Relaxed structures: IrPt7

One point defect at a time was put into IrPt7: Ir vacancy; Pt vacancy (site 2 of 3). The perfect cell has 32 atoms. Its lattice was held, and the atoms relaxed.

A neutral Ir vacancy in IrPt7 (Cmmm), 32-atom cell, relaxed in PBEsol:
{"group": "Fmmm", "cell": {"a": 7.811, "b": 11.062, "c": 22.087}, "sites": [["Ir", "4b", 0, 0, 0.5], ["Ir", "8c", 0, 0.25, 0.25], ["Pt", "8h", 0, 0.2495, 0.5], ["Pt", "8i", 0, 0, 0.1216], ["Pt", "8i", 0, 0, 0.2517], ["Pt", "8i", 0, 0, 0.377], ["Pt", "16m", 0, 0.2481, 0.1254], ["Pt", "32p", 0.2469, 0.1228, 0.0606], ["Pt", "32p", 0.248, 0.1256, 0.1874]]}

A neutral Pt vacancy (site 2 of 3) in IrPt7 (Cmmm), 32-atom cell, relaxed in PBEsol:
{"group": "Fmm2", "cell": {"a": 7.811, "b": 11.062, "c": 22.087}, "sites": [["Ir", "4a", 0, 0, 0.0017], ["Ir", "4a", 0, 0, 0.5021], ["Ir", "8c", 0, 0.2478, 0.7499], ["Pt", "4a", 0, 0, 0.1235], ["Pt", "4a", 0, 0, 0.248], ["Pt", "4a", 0, 0, 0.3744], ["Pt", "4a", 0, 0, 0.7456], ["Pt", "4a", 0, 0, 0.8766], ["Pt", "8c", 0, 0.2481, 0.6263], ["Pt", "8c", 0, 0.2492, 0.5009], ["Pt", "8c", 0, 0.2493, 0.3744], ["Pt", "16e", 0.2429, 0.1221, 0.5637], ["Pt", "16e", 0.2467, 0.1248, 0.6865], ["Pt", "16e", 0.248, 0.1255, 0.8109], ["Pt", "16e", 0.2495, 0.1237, 0.4391]]}
